Relaxed structures: Y8Ru

One point defect at a time was put into Y8Ru: Y vacancy (14-fold site); Y vacancy (13-fold site); B interstitial. The perfect cell has 27 atoms. Its lattice was held, and the atoms relaxed.

Y8Ru (P-62m), relaxed in r2SCAN:
{"group": "P-62m", "cell": {"a": 9.08, "c": 3.784}, "sites": [["Ru", "1b", 0, 0, 0.5], ["Y", "2c", "1/3", "2/3", 0], ["Y", "3f", 0, 0.7654, 0], ["Y", "3g", 0, 0.3861, 0.5]]}

Y8Ru (P-62m), relaxed in PBEsol:
{"group": "P-62m", "cell": {"a": 8.959, "c": 3.669}, "sites": [["Ru", "1b", 0, 0, 0.5], ["Y", "2c", "1/3", "2/3", 0], ["Y", "3f", 0, 0.7612, 0], ["Y", "3g", 0, 0.3824, 0.5]]}

A neutral Y vacancy (14-fold site) in Y8Ru (P-62m), 27-atom cell, relaxed in r2SCAN:
{"group": "Amm2", "cell": {"a": 11.353, "b": 15.727, "c": 9.08}, "sites": [["Ru", "2b", 0.5, 0, 0.9892], ["Ru", "4c", 0.1279, 0, 0.0401], ["Y", "2b", 0.5, 0, 0.6046], ["Y", "4c", 0.1591, 0, 0.5645], ["Y", "4c", 0.3478, 0, 0.2301], ["Y", "4d", 0, 0.1146, 0.8612], ["Y", "4d", 0, 0.1904, 0.5205], ["Y", "4e", 0.5, 0.1922, 0.1966], ["Y", "8f", 0.1522, 0.154, 0.1975], ["Y", "8f", 0.3268, 0.176, 0.5071], ["Y", "8f", 0.3268, 0.1105, 0.8807]]}

A neutral Y vacancy (14-fold site) in Y8Ru (P-62m), 27-atom cell, relaxed in PBEsol:
{"group": "Amm2", "cell": {"a": 11.006, "b": 15.517, "c": 8.959}, "sites": [["Ru", "2b", 0.5, 0, 0.9964], ["Ru", "4c", 0.1298, 0, 0.0352], ["Y", "2b", 0.5, 0, 0.6082], ["Y", "4c", 0.1609, 0, 0.5783], ["Y", "4c", 0.3436, 0, 0.2375], ["Y", "4d", 0, 0.117, 0.8589], ["Y", "4d", 0, 0.1859, 0.5133], ["Y", "4e", 0.5, 0.1895, 0.1943], ["Y", "8f", 0.154, 0.1598, 0.1928], ["Y", "8f", 0.3269, 0.1117, 0.881], ["Y", "8f", 0.3282, 0.1751, 0.5066]]}

A neutral Y vacancy (13-fold site) in Y8Ru (P-62m), 27-atom cell, relaxed in r2SCAN:
{"group": "Amm2", "cell": {"a": 11.353, "b": 15.727, "c": 9.08}, "sites": [["Ru", "2a", 0, 0, 0.0319], ["Ru", "4c", 0.3357, 0, 0.977], ["Y", "2b", 0.5, 0, 0.2174], ["Y", "4c", 0.1792, 0, 0.2274], ["Y", "4c", 0.3445, 0, 0.6413], ["Y", "4d", 0, 0.1886, 0.1858], ["Y", "4e", 0.5, 0.1268, 0.8874], ["Y", "4e", 0.5, 0.1592, 0.4928], ["Y", "8f", 0.1601, 0.1565, 0.5036], ["Y", "8f", 0.1618, 0.1162, 0.8827], ["Y", "8f", 0.3287, 0.1998, 0.1912]]}

A neutral Y vacancy (13-fold site) in Y8Ru (P-62m), 27-atom cell, relaxed in PBEsol:
{"group": "Amm2", "cell": {"a": 11.006, "b": 15.517, "c": 8.959}, "sites": [["Ru", "2a", 0, 0, 0.0224], ["Ru", "4c", 0.3332, 0, 0.9927], ["Y", "2b", 0.5, 0, 0.2327], ["Y", "4c", 0.1713, 0, 0.2358], ["Y", "4c", 0.3445, 0, 0.625], ["Y", "4d", 0, 0.1885, 0.1846], ["Y", "4e", 0.5, 0.1225, 0.8828], ["Y", "4e", 0.5, 0.1653, 0.4976], ["Y", "8f", 0.1607, 0.1599, 0.5034], ["Y", "8f", 0.1644, 0.117, 0.8787], ["Y", "8f", 0.3288, 0.1938, 0.1904]]}

A neutral B interstitial in Y8Ru (P-62m), 27-atom cell, relaxed in r2SCAN:
28
Lattice="9.0803 0 0 -4.5401 7.8637 0 0 0 11.3534" pbc="T T T"
Y 2.019 0.023 0.042
Y -1.002 1.943 0.025
Y 4.49 2.446 0.03
Y 3.511 5.946 0.005
Ru 8.874 0.012 1.948
Y 1.719 3.18 1.931
Y 6.296 4.755 1.881
Y 1.335 7.848 1.937
Y 2.017 0.025 3.784
Y -1.034 1.99 3.784
Y 4.498 2.513 3.784
Y -0.055 5.381 3.784
Y 3.527 5.886 3.784
Ru 8.874 0.012 5.621
Y 1.719 3.18 5.638
Y 1.335 7.848 5.632
Y 6.296 4.755 5.688
Y 2.019 0.023 7.527
Y -1.002 1.943 7.544
Y 4.49 2.446 7.539
Y -0.036 5.398 7.573
Y 3.511 5.946 7.564
Y 5.877 0.039 9.461
B 3.505 0.99 9.461
Y 1.769 3.017 9.461
Y 6.257 4.758 9.461
Ru 4.379 7.853 9.461
Y -0.036 5.398 11.349

A neutral B interstitial in Y8Ru (P-62m), 27-atom cell, relaxed in PBEsol:
28
Lattice="8.959 0 0 -4.4795 7.7587 0 0 0 11.0059" pbc="T T T"
Y 2.008 0.015 0.039
Y -1.009 1.948 0.023
Y 4.46 2.44 0.03
Y 3.434 5.833 0.015
Y 6.199 4.74 1.83
Ru 8.77 0.014 1.891
Y 1.692 3.081 1.869
Y 1.286 7.753 1.87
Y 2.024 0.019 3.669
Y -1.053 1.985 3.669
Y 4.454 2.51 3.669
Y -0.036 5.284 3.669
Y 3.435 5.791 3.669
Ru 8.77 0.014 5.446
Y 1.692 3.081 5.468
Y 6.199 4.74 5.508
Y 1.286 7.753 5.467
Y 2.008 0.015 7.299
Y -1.009 1.948 7.315
Y 4.46 2.44 7.308
Y -0.029 5.32 7.343
Y 3.434 5.833 7.323
Y 5.83 0.032 9.172
B 3.5 0.945 9.172
Y 1.745 2.955 9.172
Y 6.165 4.729 9.172
Ru 4.331 7.741 9.172
Y -0.029 5.32 11
